Mo2VSe4Te2 (P3m1)

The starting structure is a calculated one from the Alexandria database (agm004562678).

How was it computed?
Structure relaxed by rev-vdW-DF2 in the program VASP. Also run on that structure: r2SCAN+D3(BJ) (VASP).

Computing times, on virtual CPUs of a shared Intel Xeon server
Method | k-points | One run
rev-vdW-DF2 (VASP) | 10×10×2 | not given
r2SCAN+D3(BJ) (VASP) | 10×10×2 | not given
HSE06+D3(BJ) (VASP) | 10×10×2 | not given
PBEsol+DMFT (w2dynamics) | 12×12×2 | 17 min on 8 CPUs
One run is the wall time to compute the 9-atom cell from scratch, at fixed geometry with those k-points, plus any analysis of its bands, orbitals and charges, which differs between methods. HSE06+D3(BJ) (VASP) takes its exact exchange from every second k-point along each axis. DMFT's k-points and times are for primitive cells, which can have fewer atoms, and one run covers its bands and all the iterations of its loop.

A machine-learned potential finds that this structure, once disturbed, distorts and gains at least 14 meV per atom. The density of states is a broadened average over interpolated bands, and can be 20% or more from the value at the Fermi level itself. The spins were started parallel, and another order may lie lower.

Where are the atoms?
The crystal is trigonal (P3m1). Its primitive cell in POSCAR format:
Mo2VSe4Te2
1.0
3.3694 0 0
-1.6847 2.918 0
0 0 20.6238
V Se Mo Te
1 4 2 2
Direct
0 0 0.9995
0 0 0.5909
0 0 0.7514
0.3333 0.6667 0.278
0.3333 0.6667 0.4384
0 0 0.3582
0.3333 0.6667 0.6711
0.3333 0.6667 0.0883
0.3333 0.6667 0.911

What does the calculation predict?
Method | Formation energy (eV/atom) | Spin moment per atom (μB) | Volume per atom (Å³) | Density of states at E_F (states/eV per atom)
rev-vdW-DF2 | −0.514 | 0.10 | 22.53 | 0.26
r2SCAN+D3(BJ) | n/a | 0.11 | n/a | 0.10

It has no band gap in rev-vdW-DF2, and the states at the Fermi level are mainly V d and Te p. Dynamical mean-field theory (PBEsol+DMFT in w2dynamics; U = 3.2 eV and J = 0.53 eV on Mo d; U = 4.9 eV and J = 0.64 eV on V d; a static U of 3 eV on Se p and 2 eV on Te p) describes the paramagnet at 600 K. Such results depend on U and J, and some true Mott insulators stay metals. The paramagnet is a metal whose quasiparticles are damped, so its mass enhancement is rough. It has a mass enhancement of 1.6 and unscreened d moments of up to 0.8 μB.